Zn6AlSb (Pmm2)

This crystal was built from Ag6AlSb (Pmm2; itself made from Ag3Sn by substitution) by replacing Ag by Zn.

How was it computed?
We optimised the atoms and lattice with plane-wave PBE in VASP, keeping the symmetry.

Computing times, on virtual CPUs of a shared server
Method | k-points | One run
PBE (VASP) | 8×7×8 | 3.3 min on 2 CPUs
One run is the wall time to compute the 8-atom cell from scratch, at fixed geometry with those k-points, plus any analysis of its bands, orbitals and charges, which differs between methods.

A machine-learned potential finds that this structure, once disturbed, distorts and gains at least 17 meV per atom. The density of states is a broadened average over interpolated bands, and can be 20% or more from the value at the Fermi level itself.

What does the calculation predict?
Formation energy (eV/atom): PBE gives 0.124
Volume per atom (Å³): PBE gives 17.85
Density of states at E_F (states/eV per atom): PBE gives 0.35

It has no band gap in PBE, and the states at the Fermi level are mainly Zn p and Zn s. Local-orbital WC in the program SIESTA has no result, as its relaxation didn't settle in 14 steps. The machine-learned potential PET-OMat-S has no result, as it relaxes the crystal to another structure.

What is known of its stability?
In PBE it is unstable against its elements.

Where are the atoms?
data_Zn6AlSb
_symmetry_space_group_name_H-M 'Pmm2'
_symmetry_Int_Tables_number 25
_cell_length_a 4.872
_cell_length_b 6.449
_cell_length_c 4.546
_cell_angle_alpha 90
_cell_angle_beta 90
_cell_angle_gamma 90
loop_
_atom_site_label
_atom_site_fract_x
_atom_site_fract_y
_atom_site_fract_z
Al1 0.5 0.5 0.6408
Zn1 0.5 0 0.6826
Zn2 0 0.5 0.343
Zn3 0 0.2908 0.846
Zn4 0.5 0.263 0.1407
Sb1 0 0 0.3602